Relaxed structures: YTiSi2O7

One point defect at a time was put into YTiSi2O7: O vacancy (site 4 of 4); Si vacancy. The perfect cell has 33 atoms. Its lattice was held, and the atoms relaxed.

YTiSi2O7 (C2), spin-polarized, relaxed in HSE06:
{"group": "C2", "cell": {"a": 6.625, "b": 8.609, "c": 4.648, "beta": 100.75}, "sites": [["O", "2b", 0, 0.2478, 0.5], ["O", "4c", 0.1176, 0.8021, 0.281], ["O", "4c", 0.21, 0.4558, 0.2269], ["O", "4c", 0.2367, 0.6495, 0.7938], ["Si", "4c", 0.2207, 0.2957, 0.4124], ["Ti", "2a", 0, 0.6172, 0], ["Y", "2a", 0, 0.0008, 0]]}

YTiSi2O7 (C2), spin-polarized, relaxed in r2SCAN+D3(BJ):
{"group": "C2", "cell": {"a": 6.632, "b": 8.547, "c": 4.63, "beta": 100.39}, "sites": [["O", "2b", 0, 0.2436, 0.5], ["O", "4c", 0.1188, 0.8035, 0.279], ["O", "4c", 0.2093, 0.4564, 0.2282], ["O", "4c", 0.2335, 0.6485, 0.7901], ["Si", "4c", 0.2209, 0.2956, 0.4151], ["Ti", "2a", 0, 0.6168, 0], ["Y", "2a", 0, 0.004, 0]]}

A neutral O vacancy (site 4 of 4) in YTiSi2O7 (C2), 33-atom cell, spin-polarized, relaxed in HSE06:
32
Lattice="5.7666 0 4.5551 4.1701 -4.3046 -4.5753 4.1701 4.3046 -4.5753" pbc="T T T"
O 6.948 -1.655 -5.896
O 9.603 -0.381 -5.618
O 5.921 1.281 -5.519
Ti 10.797 0.987 -4.565
Y 7.491 -0.018 -4.52
O 9.036 1.307 -3.656
O 5.737 -3.014 -3.65
O 11.948 -0.349 -3.628
O 5.383 -0.378 -3.496
O 4.701 2.646 -3.329
O 8.019 -1.746 -3.246
Si 5.296 -1.773 -2.675
Si 11.872 -1.734 -2.719
Si 8.582 2.56 -2.716
O 3.761 -2.171 -2.267
O 10.358 -2.185 -2.287
O 7.044 2.15 -2.323
Si 2.218 -1.765 -1.888
Si 5.504 2.566 -1.924
Si 8.764 -1.913 -1.76
O 6.115 -1.764 -1.266
O 9.395 2.617 -1.319
O 2.117 -0.374 -1.059
O 8.731 -0.412 -1.019
O 5.055 1.295 -0.983
Y 6.646 0.023 -0.022
Ti 3.334 1.039 0
Ti 9.932 0.999 -0.042
O 8.183 1.331 0.899
O 4.519 -0.357 1.026
O 7.195 -1.71 1.253
Y 5.801 0.041 4.479

A neutral O vacancy (site 4 of 4) in YTiSi2O7 (C2), 33-atom cell, spin-polarized, relaxed in PBEsol:
32
Lattice="5.7626 0 4.5796 4.1529 -4.2768 -4.5816 4.1529 4.2768 -4.5816" pbc="T T T"
O 6.934 -1.638 -5.891
O 9.591 -0.368 -5.615
O 5.882 1.263 -5.523
Ti 10.797 0.98 -4.583
Y 7.471 -0.008 -4.514
O 9.041 1.288 -3.668
O 5.728 -3.006 -3.65
O 11.904 -0.337 -3.611
O 5.357 -0.358 -3.505
O 4.67 2.64 -3.341
O 7.993 -1.735 -3.239
Si 5.287 -1.756 -2.672
Si 11.833 -1.726 -2.687
Si 8.571 2.54 -2.72
O 3.752 -2.182 -2.251
O 7.025 2.094 -2.347
O 10.321 -2.216 -2.23
Si 2.202 -1.748 -1.892
Si 5.487 2.55 -1.935
Si 8.705 -1.918 -1.723
O 6.125 -1.741 -1.261
O 9.374 2.599 -1.306
O 2.11 -0.35 -1.056
O 8.707 -0.396 -0.995
O 5.031 1.277 -0.984
Y 6.627 0.039 -0.005
Ti 3.328 1.046 0.01
Ti 9.904 0.996 -0.029
O 8.169 1.316 0.923
O 4.51 -0.338 1.025
O 7.175 -1.694 1.263
Y 5.792 0.051 4.492

A neutral O vacancy (site 4 of 4) in YTiSi2O7 (C2), 33-atom cell, spin-polarized, relaxed in r2SCAN:
32
Lattice="5.7956 0 4.5696 4.1693 -4.2926 -4.5623 4.1693 4.2926 -4.5623" pbc="T T T"
O 6.943 -1.64 -5.869
O 9.628 -0.382 -5.592
O 5.909 1.277 -5.508
Y 7.501 0 -4.494
Ti 10.834 0.981 -4.547
O 5.755 -3.01 -3.622
O 11.959 -0.348 -3.586
O 9.071 1.299 -3.628
O 5.38 -0.376 -3.476
O 4.709 2.652 -3.319
O 8.044 -1.737 -3.223
Si 5.301 -1.769 -2.651
Si 11.891 -1.732 -2.672
Si 8.599 2.548 -2.691
O 7.057 2.113 -2.317
O 3.766 -2.191 -2.25
O 10.378 -2.211 -2.238
Si 2.221 -1.759 -1.889
Si 5.519 2.558 -1.921
Si 8.775 -1.911 -1.733
O 9.405 2.616 -1.29
O 6.126 -1.75 -1.246
O 2.125 -0.367 -1.061
O 8.753 -0.408 -0.998
O 5.054 1.289 -0.983
Y 6.66 0.041 -0.001
Ti 3.343 1.039 0.009
Ti 9.958 0.996 -0.016
O 8.214 1.327 0.932
O 4.529 -0.355 1.037
O 7.227 -1.698 1.268
Y 5.831 0.059 4.485

A neutral O vacancy (site 4 of 4) in YTiSi2O7 (C2), 33-atom cell, spin-polarized, relaxed in r2SCAN+D3(BJ):
32
Lattice="5.7897 0 4.5629 4.1586 -4.2735 -4.5474 4.1586 4.2735 -4.5474" pbc="T T T"
O 6.925 -1.63 -5.842
O 9.612 -0.378 -5.575
O 5.89 1.266 -5.494
Y 7.488 0.01 -4.477
Ti 10.822 0.98 -4.535
O 5.745 -3.001 -3.603
O 11.937 -0.347 -3.564
O 9.063 1.29 -3.609
O 5.364 -0.371 -3.465
O 4.699 2.642 -3.315
O 8.03 -1.726 -3.211
Si 8.585 2.534 -2.675
Si 5.29 -1.76 -2.638
Si 11.868 -1.725 -2.648
O 7.043 2.088 -2.31
O 3.758 -2.19 -2.238
O 10.356 -2.215 -2.213
Si 2.215 -1.751 -1.885
Si 5.507 2.545 -1.92
Si 8.751 -1.906 -1.72
O 9.385 2.606 -1.274
O 6.117 -1.734 -1.237
O 2.122 -0.362 -1.056
O 8.738 -0.402 -0.989
O 5.038 1.278 -0.984
Y 9.978 -4.202 -0.071
Y 6.645 0.053 0.006
Ti 3.336 1.032 0.01
Ti 9.94 0.988 -0.009
O 8.204 1.316 0.945
O 4.521 -0.35 1.043
O 7.218 -1.685 1.267

A neutral Si vacancy in YTiSi2O7 (C2), 33-atom cell, spin-polarized, relaxed in HSE06:
32
Lattice="5.7666 0 4.5551 4.1701 -4.3046 -4.5753 4.1701 4.3046 -4.5753" pbc="T T T"
O 10.281 -0.481 -5.923
O 6.925 -1.553 -5.831
O 5.841 1.339 -5.493
Ti 10.796 0.859 -4.64
Y 7.329 0.14 -4.374
O 9.314 0.819 -3.834
O 5.703 -2.958 -3.632
O 12.006 -0.324 -3.579
O 5.315 -0.327 -3.385
O 7.958 -1.695 -3.266
O 4.709 2.608 -3.326
Si 11.914 -1.692 -2.682
Si 5.257 -1.753 -2.613
O 10.359 -2.102 -2.377
O 6.917 1.45 -2.425
O 3.739 -2.197 -2.171
Si 5.614 2.454 -2.004
Si 2.192 -1.736 -1.878
Si 8.849 -1.694 -1.897
O 6.094 -1.757 -1.214
O 2.125 -0.311 -1.058
O 9.333 2.522 -1.124
O 8.815 -0.309 -1.042
O 8.454 -2.925 -0.928
O 4.995 1.421 -0.918
Ti 9.755 1.19 -0.197
Y 9.943 -4.257 -0.067
Y 6.463 0 0.125
Ti 3.324 1.033 0.067
O 4.284 -0.097 0.864
O 8.158 1.31 0.977
O 7.171 -1.715 1.276

A neutral Si vacancy in YTiSi2O7 (C2), 33-atom cell, spin-polarized, relaxed in PBEsol:
32
Lattice="5.7626 0 4.5796 4.1529 -4.2768 -4.5816 4.1529 4.2768 -4.5816" pbc="T T T"
O 10.304 -0.447 -5.915
O 6.872 -1.516 -5.791
O 5.795 1.304 -5.514
Ti 10.811 0.88 -4.626
Y 7.256 0.197 -4.282
O 9.297 0.742 -3.812
O 5.691 -2.985 -3.619
O 12.008 -0.295 -3.565
O 5.202 -0.354 -3.427
O 7.892 -1.68 -3.257
O 4.72 2.601 -3.324
Si 5.218 -1.768 -2.615
Si 11.9 -1.66 -2.644
O 10.324 -2.072 -2.406
O 6.915 1.395 -2.342
O 3.705 -2.245 -2.17
Si 5.678 2.427 -2.02
Si 2.158 -1.738 -1.905
Si 8.816 -1.676 -1.903
O 6.072 -1.733 -1.214
O 2.118 -0.304 -1.079
O 9.324 2.505 -1.11
O 8.771 -0.305 -1.011
O 8.439 -2.922 -0.932
O 4.963 1.507 -0.868
Ti 9.739 1.158 -0.151
Y 6.48 0.067 0.046
Ti 3.307 1.026 0.058
O 4.314 -0.116 0.826
O 8.164 1.298 1.025
O 7.136 -1.7 1.253
Y 5.78 0.032 4.519

A neutral Si vacancy in YTiSi2O7 (C2), 33-atom cell, spin-polarized, relaxed in r2SCAN:
32
Lattice="5.7956 0 4.5696 4.1693 -4.2926 -4.5623 4.1693 4.2926 -4.5623" pbc="T T T"
O 10.302 -0.478 -5.885
O 6.903 -1.541 -5.793
O 5.832 1.33 -5.488
Ti 10.827 0.865 -4.596
Y 7.344 0.168 -4.34
O 9.335 0.813 -3.772
O 5.711 -2.959 -3.604
O 12.036 -0.318 -3.536
O 5.293 -0.332 -3.376
O 4.729 2.612 -3.315
O 7.965 -1.683 -3.245
Si 5.257 -1.756 -2.588
Si 11.941 -1.686 -2.636
O 10.377 -2.115 -2.37
O 6.924 1.418 -2.382
O 3.74 -2.218 -2.152
Si 5.649 2.44 -2.002
Si 2.192 -1.734 -1.883
Si 8.868 -1.692 -1.888
O 6.099 -1.741 -1.194
O 2.135 -0.308 -1.063
O 9.351 2.524 -1.112
O 8.845 -0.313 -1.019
O 8.467 -2.921 -0.918
O 4.987 1.44 -0.903
Ti 9.785 1.179 -0.172
Y 9.972 -4.239 -0.05
Y 6.488 0.033 0.124
Ti 3.328 1.023 0.074
O 4.306 -0.114 0.878
O 8.202 1.305 1.014
O 7.206 -1.704 1.279

A neutral Si vacancy in YTiSi2O7 (C2), 33-atom cell, spin-polarized, relaxed in r2SCAN+D3(BJ):
32
Lattice="5.7897 0 4.5629 4.1586 -4.2735 -4.5474 4.1586 4.2735 -4.5474" pbc="T T T"
O 10.259 -0.467 -5.852
O 6.884 -1.536 -5.769
O 5.819 1.318 -5.475
Ti 10.801 0.87 -4.566
Y 7.339 0.179 -4.325
O 9.317 0.824 -3.729
O 5.7 -2.95 -3.589
O 12.011 -0.316 -3.515
O 5.28 -0.323 -3.369
O 4.722 2.603 -3.308
O 7.949 -1.673 -3.237
Si 5.25 -1.744 -2.577
Si 11.92 -1.682 -2.617
O 10.357 -2.124 -2.363
O 6.917 1.416 -2.364
O 3.736 -2.215 -2.141
Si 5.636 2.433 -1.992
Si 2.19 -1.728 -1.881
Si 8.85 -1.689 -1.882
O 6.087 -1.725 -1.183
O 2.133 -0.304 -1.063
O 9.336 2.512 -1.108
O 8.836 -0.316 -1.011
O 8.442 -2.915 -0.916
O 4.972 1.425 -0.903
Ti 9.773 1.168 -0.165
Y 9.952 -4.217 -0.046
Y 6.473 0.044 0.137
Ti 3.318 1.011 0.074
O 4.295 -0.122 0.886
O 8.198 1.292 1.022
O 7.202 -1.696 1.275
